Relaxed structures: Zr4C2TeSe

In Zr4C2TeSe, one Zr atom in 16 (site 1 of 2) was replaced by Ti, Sn or Hf. All runs used one cell of 32 atoms, in which the atoms and the lattice relaxed.

Ti substituting for Zr (site 1 of 2) in Zr4C2TeSe (P-6m2), 1 in 16, relaxed in r2SCAN:
{"group": "P3m1", "cell": {"a": 7.019, "c": 12.893}, "sites": [["C", "1b", "1/3", "2/3", 0.2605], ["C", "1b", "1/3", "2/3", 0.7401], ["C", "3d", 0.326, 0.163, 0.2623], ["C", "3d", 0.334, 0.167, 0.74], ["Se", "1c", "2/3", "1/3", 0.4998], ["Se", "3d", 0.1636, 0.3272, 0.4974], ["Te", "1a", 0, 0, 0.0001], ["Te", "3d", 0.5002, 0.0004, 0.0009], ["Ti", "1a", 0, 0, 0.3439], ["Zr", "1a", 0, 0, 0.6487], ["Zr", "1c", "2/3", "1/3", 0.1683], ["Zr", "1c", "2/3", "1/3", 0.8331], ["Zr", "3d", 0.0008, 0.5004, 0.6481], ["Zr", "3d", 0.1655, 0.3311, 0.1683], ["Zr", "3d", 0.1667, 0.3333, 0.8332], ["Zr", "3d", 0.5002, 0.0004, 0.3516]]}

Ti substituting for Zr (site 1 of 2) in Zr4C2TeSe (P-6m2), 1 in 16, relaxed in PBEsol:
{"group": "P3m1", "cell": {"a": 6.925, "c": 12.813}, "sites": [["C", "1b", "1/3", "2/3", 0.2602], ["C", "1b", "1/3", "2/3", 0.7401], ["C", "3d", 0.3261, 0.1631, 0.2624], ["C", "3d", 0.334, 0.167, 0.7401], ["Se", "1c", "2/3", "1/3", 0.4996], ["Se", "3d", 0.1632, 0.3264, 0.4972], ["Te", "1a", 0, 0, 0.0002], ["Te", "3d", 0.5002, 0.0004, 0.001], ["Ti", "1a", 0, 0, 0.3454], ["Zr", "1a", 0, 0, 0.6481], ["Zr", "1c", "2/3", "1/3", 0.1683], ["Zr", "1c", "2/3", "1/3", 0.8333], ["Zr", "3d", 0, 0.5, 0.3525], ["Zr", "3d", 0.0007, 0.5004, 0.647], ["Zr", "3d", 0.1656, 0.3312, 0.168], ["Zr", "3d", 0.1667, 0.3335, 0.8335]]}

Ti substituting for Zr (site 1 of 2) in Zr4C2TeSe (P-6m2), 1 in 16, relaxed in HSE06:
{"group": "P3m1", "cell": {"a": 6.969, "c": 12.844}, "sites": [["C", "1b", "1/3", "2/3", 0.2603], ["C", "1b", "1/3", "2/3", 0.7402], ["C", "3d", 0.3255, 0.1628, 0.2623], ["C", "3d", 0.334, 0.167, 0.7401], ["Se", "1c", "2/3", "1/3", 0.4998], ["Se", "3d", 0.1634, 0.3268, 0.4973], ["Te", "1a", 0, 0, 0.0001], ["Te", "3d", 0.5002, 0.0005, 0.001], ["Ti", "1a", 0, 0, 0.3436], ["Zr", "1a", 0, 0, 0.6489], ["Zr", "1c", "2/3", "1/3", 0.1682], ["Zr", "1c", "2/3", "1/3", 0.8333], ["Zr", "3d", 0.0007, 0.5004, 0.6481], ["Zr", "3d", 0.1656, 0.3312, 0.168], ["Zr", "3d", 0.1667, 0.3334, 0.8335], ["Zr", "3d", 0.5, 0.0001, 0.3516]]}

Sn substituting for Zr (site 1 of 2) in Zr4C2TeSe (P-6m2), 1 in 16, relaxed in r2SCAN:
{"group": "P3m1", "cell": {"a": 7.064, "c": 13.053}, "sites": [["C", "1b", "1/3", "2/3", 0.2603], ["C", "1b", "1/3", "2/3", 0.7435], ["C", "3d", 0.3328, 0.1664, 0.7422], ["C", "3d", 0.3448, 0.1724, 0.2545], ["Se", "1c", "2/3", "1/3", 0.4982], ["Se", "3d", 0.1698, 0.3395, 0.5081], ["Sn", "1a", 0, 0, 0.3435], ["Te", "1a", 0, 0, 0.0001], ["Te", "3d", 0.0014, 0.5007, 0.9993], ["Zr", "1a", 0, 0, 0.6502], ["Zr", "1c", "2/3", "1/3", 0.1602], ["Zr", "1c", "2/3", "1/3", 0.8334], ["Zr", "3d", 0.0039, 0.5019, 0.6513], ["Zr", "3d", 0.1666, 0.3332, 0.8345], ["Zr", "3d", 0.168, 0.3361, 0.1649], ["Zr", "3d", 0.5003, 0.0006, 0.3487]]}

Sn substituting for Zr (site 1 of 2) in Zr4C2TeSe (P-6m2), 1 in 16, relaxed in PBEsol:
{"group": "P3m1", "cell": {"a": 6.966, "c": 12.962}, "sites": [["C", "1b", "1/3", "2/3", 0.2599], ["C", "1b", "1/3", "2/3", 0.743], ["C", "3d", 0.3329, 0.1665, 0.7421], ["C", "3d", 0.3421, 0.1711, 0.2555], ["Se", "1c", "2/3", "1/3", 0.499], ["Se", "3d", 0.169, 0.338, 0.5067], ["Sn", "1a", 0, 0, 0.3433], ["Te", "1a", 0, 0, 0.0001], ["Te", "3d", 0.001, 0.5005, 0.9994], ["Zr", "1a", 0, 0, 0.6497], ["Zr", "1c", "2/3", "1/3", 0.1614], ["Zr", "1c", "2/3", "1/3", 0.834], ["Zr", "3d", 0.0002, 0.5001, 0.3499], ["Zr", "3d", 0.0026, 0.5013, 0.6505], ["Zr", "3d", 0.1667, 0.3333, 0.8345], ["Zr", "3d", 0.1684, 0.3368, 0.1647]]}

Sn substituting for Zr (site 1 of 2) in Zr4C2TeSe (P-6m2), 1 in 16, relaxed in HSE06:
{"group": "P3m1", "cell": {"a": 7.013, "c": 13.013}, "sites": [["C", "1b", "1/3", "2/3", 0.26], ["C", "1b", "1/3", "2/3", 0.7437], ["C", "3d", 0.3329, 0.1664, 0.7423], ["C", "3d", 0.3442, 0.1721, 0.2544], ["Se", "1c", "2/3", "1/3", 0.4983], ["Se", "3d", 0.1698, 0.3396, 0.5082], ["Sn", "1a", 0, 0, 0.3437], ["Te", "1a", 0, 0, 0.9999], ["Te", "3d", 0.0013, 0.5006, 0.9993], ["Zr", "1a", 0, 0, 0.6504], ["Zr", "1c", "2/3", "1/3", 0.1597], ["Zr", "1c", "2/3", "1/3", 0.8338], ["Zr", "3d", 0.0042, 0.5021, 0.6515], ["Zr", "3d", 0.1666, 0.3332, 0.835], ["Zr", "3d", 0.1681, 0.3362, 0.1643], ["Zr", "3d", 0.5002, 0.0004, 0.3485]]}

Hf substituting for Zr (site 1 of 2) in Zr4C2TeSe (P-6m2), 1 in 16, relaxed in r2SCAN:
{"group": "P3m1", "cell": {"a": 7.037, "c": 12.926}, "sites": [["C", "1b", "1/3", "2/3", 0.2594], ["C", "1b", "1/3", "2/3", 0.7404], ["C", "3d", 0.3294, 0.1647, 0.2607], ["C", "3d", 0.3334, 0.1667, 0.7405], ["Hf", "1a", 0, 0, 0.3492], ["Se", "1c", "2/3", "1/3", 0.5], ["Se", "3d", 0.1659, 0.3318, 0.499], ["Te", "1a", 0, 0, 0], ["Te", "3d", 0.5002, 0.0004, 0.0002], ["Zr", "1a", 0, 0, 0.6497], ["Zr", "1c", "2/3", "1/3", 0.1674], ["Zr", "1c", "2/3", "1/3", 0.8333], ["Zr", "3d", 0.0001, 0.5, 0.3504], ["Zr", "3d", 0.1667, 0.3333, 0.8333], ["Zr", "3d", 0.1669, 0.3338, 0.1666], ["Zr", "3d", 0.5001, 0.0002, 0.6494]]}

Hf substituting for Zr (site 1 of 2) in Zr4C2TeSe (P-6m2), 1 in 16, relaxed in PBEsol:
{"group": "P3m1", "cell": {"a": 6.942, "c": 12.849}, "sites": [["C", "1b", "1/3", "2/3", 0.2593], ["C", "1b", "1/3", "2/3", 0.7405], ["C", "3d", 0.3303, 0.1651, 0.2604], ["C", "3d", 0.3334, 0.1667, 0.7407], ["Hf", "1a", 0, 0, 0.3502], ["Se", "1c", "2/3", "1/3", 0.5], ["Se", "3d", 0.1659, 0.3319, 0.4992], ["Te", "1a", 0, 0, 0], ["Te", "3d", 0.5002, 0.0003, 0.0002], ["Zr", "1a", 0, 0, 0.6487], ["Zr", "1c", "2/3", "1/3", 0.1671], ["Zr", "1c", "2/3", "1/3", 0.8335], ["Zr", "3d", 0.0002, 0.5001, 0.3514], ["Zr", "3d", 0.1667, 0.3334, 0.8336], ["Zr", "3d", 0.1668, 0.3337, 0.1664], ["Zr", "3d", 0.5001, 0.0002, 0.6484]]}

Hf substituting for Zr (site 1 of 2) in Zr4C2TeSe (P-6m2), 1 in 16, relaxed in HSE06:
{"group": "P3m1", "cell": {"a": 6.989, "c": 12.881}, "sites": [["C", "1b", "1/3", "2/3", 0.2592], ["C", "1b", "1/3", "2/3", 0.7406], ["C", "3d", 0.3305, 0.1652, 0.2602], ["C", "3d", 0.3334, 0.1667, 0.7408], ["Hf", "1a", 0, 0, 0.3494], ["Se", "1c", "2/3", "1/3", 0.5], ["Se", "3d", 0.1661, 0.3322, 0.4993], ["Te", "1a", 0, 0, 0], ["Te", "3d", 0.5001, 0.0003, 0.0001], ["Zr", "1a", 0, 0, 0.6498], ["Zr", "1c", "2/3", "1/3", 0.167], ["Zr", "1c", "2/3", "1/3", 0.8336], ["Zr", "3d", 0.0002, 0.5001, 0.3503], ["Zr", "3d", 0.1667, 0.3333, 0.8336], ["Zr", "3d", 0.1669, 0.3338, 0.1663], ["Zr", "3d", 0.5001, 0.0002, 0.6496]]}
